Pb2RuSnO6 (I4/m)

This crystal was built from Sr2RuSnO6 (I4/m; itself made from SrRuO3 by substitution) by replacing Sr by Pb.

PBE: plane-wave DFT (VASP), gave the structure
MACE-MPA-0: machine-learned potential, relaxed for itself
r2SCAN: meta-GGA DFT (VASP), at the PBE geometry

Computing times, on virtual CPUs of a shared server
Method | k-points | One run
PBE (VASP) | 8×8×8 | 2.9 min on 6 CPUs
r2SCAN (VASP) | 8×8×8 | 4.6 min on 6 CPUs
MACE-MPA-0 | n/a | under 1 s on 1 CPU
One run is the wall time to compute the 10-atom cell from scratch, at fixed geometry with those k-points, plus any analysis of its bands, orbitals and charges, which differs between methods.

A machine-learned potential finds that this structure, once disturbed, distorts and gains at least 8 meV per atom. The density of states is a broadened average over interpolated bands, and can be 20% or more from the value at the Fermi level itself. PBE often misses the gap of magnetic compounds like this one. Bulk Pb2RuSnO6 was computed with parallel spins. At its relaxed geometry under PBE, one antiparallel start ends within 15 meV per magnetic atom, so the true order is left open.

data_Pb2RuSnO6
_symmetry_space_group_name_H-M 'I4/m'
_symmetry_Int_Tables_number 87
_cell_length_a 5.686
_cell_length_b 5.686
_cell_length_c 8.29
_cell_angle_alpha 90
_cell_angle_beta 90
_cell_angle_gamma 90
loop_
_atom_site_label
_atom_site_fract_x
_atom_site_fract_y
_atom_site_fract_z
O1 0.3005 0.1906 0
O2 0 0 0.2429
Pb1 0 0.5 0.25
Ru1 0 0 0
Sn1 0 0 0.5

Property | Method and value
Formation energy (eV/atom) | PBE gives −1.134, MACE-MPA-0 gives −1.280
Spin moment per atom (μB) | PBE gives 0.20, r2SCAN gives 0.20
Volume per atom (Å³) | PBE gives 13.40, MACE-MPA-0 gives 13.34
Density of states at E_F (states/eV per atom) | PBE gives 0.45, r2SCAN gives 0.26

It has no band gap in PBE, and the states at the Fermi level are mainly Ru d.

At 0 K, MACE-MPA-0 finds it unstable, with imaginary vibration at the zone centre (down to 102i cm⁻¹).